Relaxed structures: LaAuSbBi

A uniaxial stress strained LaAuSbBi along [001]. Positive strain is tensile. Indices refer to the conventional cell of the ordered crystal (Pmm2). On the tetragonal axes of the simpler crystal in which Sb and Bi aren't told apart, [001] is of the type <001>. The atoms and the rest of the lattice relaxed, so that the only stress is the imposed one.

LaAuSbBi (Pmm2), -1% uniaxial strain along [001], relaxed in r2SCAN (VASP):
{"group": "Pmm2", "cell": {"a": 4.575, "b": 4.577, "c": 10.416}, "sites": [["Au", "1a", 0, 0, 0.0046], ["Au", "1d", 0.5, 0.5, 0.0049], ["Bi", "1a", 0, 0, 0.5001], ["Bi", "1b", 0, 0.5, 0.8225], ["La", "1b", 0, 0.5, 0.2476], ["La", "1c", 0.5, 0, 0.7534], ["Sb", "1c", 0.5, 0, 0.1667], ["Sb", "1d", 0.5, 0.5, 0.5001]]}

LaAuSbBi (Pmm2), -1% uniaxial strain along [001], relaxed in PBEsol (VASP):
{"group": "Pmm2", "cell": {"a": 4.559, "b": 4.562, "c": 10.009}, "sites": [["Au", "1a", 0, 0, 0.0041], ["Au", "1d", 0.5, 0.5, 0.0044], ["Bi", "1a", 0, 0, 0.5001], ["Bi", "1b", 0, 0.5, 0.8157], ["La", "1b", 0, 0.5, 0.2441], ["La", "1c", 0.5, 0, 0.7574], ["Sb", "1c", 0.5, 0, 0.1737], ["Sb", "1d", 0.5, 0.5, 0.5003]]}

LaAuSbBi (Pmm2), -2% uniaxial strain along [001], relaxed in r2SCAN (VASP):
{"group": "Pmm2", "cell": {"a": 4.593, "b": 4.596, "c": 10.311}, "sites": [["Au", "1a", 0, 0, 0.0047], ["Au", "1d", 0.5, 0.5, 0.005], ["Bi", "1a", 0, 0, 0.5001], ["Bi", "1b", 0, 0.5, 0.8216], ["La", "1b", 0, 0.5, 0.2468], ["La", "1c", 0.5, 0, 0.7544], ["Sb", "1c", 0.5, 0, 0.1672], ["Sb", "1d", 0.5, 0.5, 0.5002]]}

LaAuSbBi (Pmm2), -2% uniaxial strain along [001], relaxed in PBEsol (VASP):
{"group": "Pmm2", "cell": {"a": 4.576, "b": 4.579, "c": 9.908}, "sites": [["Au", "1a", 0, 0, 0.0041], ["Au", "1d", 0.5, 0.5, 0.0044], ["Bi", "1a", 0, 0, 0.5002], ["Bi", "1b", 0, 0.5, 0.8146], ["La", "1b", 0, 0.5, 0.243], ["La", "1c", 0.5, 0, 0.7588], ["Sb", "1c", 0.5, 0, 0.1746], ["Sb", "1d", 0.5, 0.5, 0.5003]]}

LaAuSbBi (Pmm2), -3% uniaxial strain along [001], relaxed in r2SCAN (VASP):
{"group": "Pmm2", "cell": {"a": 4.611, "b": 4.613, "c": 10.206}, "sites": [["Au", "1a", 0, 0, 0.0047], ["Au", "1d", 0.5, 0.5, 0.005], ["Bi", "1a", 0, 0, 0.5002], ["Bi", "1b", 0, 0.5, 0.8207], ["La", "1b", 0, 0.5, 0.2458], ["La", "1c", 0.5, 0, 0.7556], ["Sb", "1c", 0.5, 0, 0.1677], ["Sb", "1d", 0.5, 0.5, 0.5003]]}

LaAuSbBi (Pmm2), -3% uniaxial strain along [001], relaxed in PBEsol (VASP):
{"group": "Pmm2", "cell": {"a": 4.593, "b": 4.597, "c": 9.807}, "sites": [["Au", "1a", 0, 0, 0.0041], ["Au", "1d", 0.5, 0.5, 0.0044], ["Bi", "1a", 0, 0, 0.5001], ["Bi", "1b", 0, 0.5, 0.8135], ["La", "1b", 0, 0.5, 0.242], ["La", "1c", 0.5, 0, 0.76], ["Sb", "1c", 0.5, 0, 0.1755], ["Sb", "1d", 0.5, 0.5, 0.5003]]}

LaAuSbBi (Pmm2), -3% uniaxial strain along [001], other dimensions held, relaxed in r2SCAN (VASP):
{"group": "Pmm2", "cell": {"a": 4.557, "b": 4.56, "c": 10.206}, "sites": [["Au", "1a", 0, 0, 0.0044], ["Au", "1d", 0.5, 0.5, 0.0047], ["Bi", "1a", 0, 0, 0.5001], ["Bi", "1b", 0, 0.5, 0.8192], ["La", "1b", 0, 0.5, 0.2473], ["La", "1c", 0.5, 0, 0.7541], ["Sb", "1c", 0.5, 0, 0.1699], ["Sb", "1d", 0.5, 0.5, 0.5002]]}

LaAuSbBi (Pmm2), -3% uniaxial strain along [001], other dimensions held, relaxed in PBEsol (VASP):
{"group": "Pmm2", "cell": {"a": 4.543, "b": 4.546, "c": 9.807}, "sites": [["Au", "1a", 0, 0, 0.004], ["Au", "1d", 0.5, 0.5, 0.0042], ["Bi", "1a", 0, 0, 0.5], ["Bi", "1b", 0, 0.5, 0.8122], ["La", "1b", 0, 0.5, 0.2436], ["La", "1c", 0.5, 0, 0.7582], ["Sb", "1c", 0.5, 0, 0.1776], ["Sb", "1d", 0.5, 0.5, 0.5002]]}
